La3CoSnO8 (Cmcm)

The starting structure is that of La3PbVO8 (Cmcm), with V replaced by Co, and Pb replaced by Sn.

VASP relaxed the atoms and the lattice in PBE+U, with PBE PAW potentials (O, Co, Sn_d, La), a 520 eV cutoff, Gaussian smearing of 0.05 eV, U = 3.32 eV on Co d and 4×4×3 k-points along the computed cell's own vectors. r2SCAN was run once at that geometry, with no U, from the same starting spins. The spins are collinear and spin–orbit coupling is left out, so no moment has an orbital part. An atom's moment is the part within a sphere round it, so the atoms' moments needn't add up to the cell's. In a test, such moments on V to Ni lay typically 0.2 to 0.4 μB from measured ordered moments. In a test, a search of spin orders like the one below ended with antiparallel spins for three in four known antiferromagnets, and with parallel ones for seven in eight ferromagnets.

Computing times, on virtual CPUs of a shared Intel Xeon server
Method | k-points | Work | Runs | Total CPU time
PBE+U (VASP) | 4×4×3 | 1 cell of 26 atoms, relaxed | 10 | 13 h
r2SCAN (VASP) | 4×4×3 | 1 cell of 26 atoms, fixed geometry | 1 | 3.1 h
A total includes any relaxation, mostly from another method's geometry, and further runs for band edges, spin states, other properties or references, whose cells and meshes can differ.

The PBE+U formation energy is against the pure elements, each relaxed by the same method but with no U on Co. It includes the fitted corrections of Wang et al. (2021) that the Materials Project uses: −0.687 eV for each O and −1.638 eV for each Co. In a test on known compounds, such values lay typically 0.05 eV per atom from measured enthalpies, and over 0.18 in one case of ten. It doesn't show whether the crystal is stable against other compounds.

Net spin moment of the 26-atom cell: PBE+U gives 0.00 μB, r2SCAN gives 0.00 μB
Formation energy: PBE+U gives −2.942 eV/atom
Volume: PBE+U gives 15.18 Å³ per atom

In PBE+U the state given has antiparallel spins that cancel, and a gap at the computed k-points. Its spins started with sizes of 4 μB on Co. The crystal was first relaxed from a start with parallel spins, and one other pattern of signs was then tried at that geometry. That lay 18 meV per atom of Co below the first state, so it was relaxed in its turn and is the one given. The first had parallel spins, with a net moment of 8.00 μB for this cell. An order that wasn't tried may lie lower. The same was done from low starting moments on Co, which ended 10 meV per atom higher, with up to 1.9 μB on Co. The relaxation kept the symmetry of the atoms and their starting spins. Any distortions of under 0.02 Å were then averaged out.

The crystal is orthorhombic (Cmcm). Its 26-atom cell in fractional coordinates:
a, b, c = 9.004, 9.004, 7.631 Å; α, β, γ = 90°, 90°, 140.34°
O 0.7423 0.2577 0.9795
O 0.2577 0.7423 0.4795
O 0.2577 0.7423 0.0205
O 0.7423 0.2577 0.5205
O 0.2494 0.2494 0
O 0.7506 0.7506 0.5
O 0.7506 0.7506 0
O 0.2494 0.2494 0.5
O 0.873 0.5978 0.25
O 0.127 0.4022 0.75
O 0.5978 0.873 0.75
O 0.4022 0.127 0.25
O 0.3778 0.0483 0.75
O 0.6222 0.9517 0.25
O 0.0483 0.3778 0.25
O 0.9517 0.6222 0.75
Co 0.7052 0.2948 0.75
Co 0.2948 0.7052 0.25
Sn 0.7263 0.2737 0.25
Sn 0.2737 0.7263 0.75
La 0.5192 0.4808 0.25
La 0.4808 0.5192 0.75
La 0.1127 0.8873 0.0069
La 0.8873 0.1127 0.5069
La 0.8873 0.1127 0.9931
La 0.1127 0.8873 0.4931

Spin moments in μB, in the same order of atoms:
PBE+U: 0.18 −0.18 −0.18 0.18 0.00 0.00 0.00 0.00 0.01 −0.01 −0.01 0.01 0.14 −0.14 −0.14 0.14 2.99 −2.99 0.03 −0.03 0.00 0.00 0.00 0.00 0.00 0.00
r2SCAN: 0.21 −0.21 −0.21 0.21 0.00 0.00 0.00 0.00 0.01 −0.01 −0.01 0.01 0.15 −0.15 −0.15 0.15 2.94 −2.94 0.04 −0.04 0.00 0.00 0.00 0.00 0.00 0.00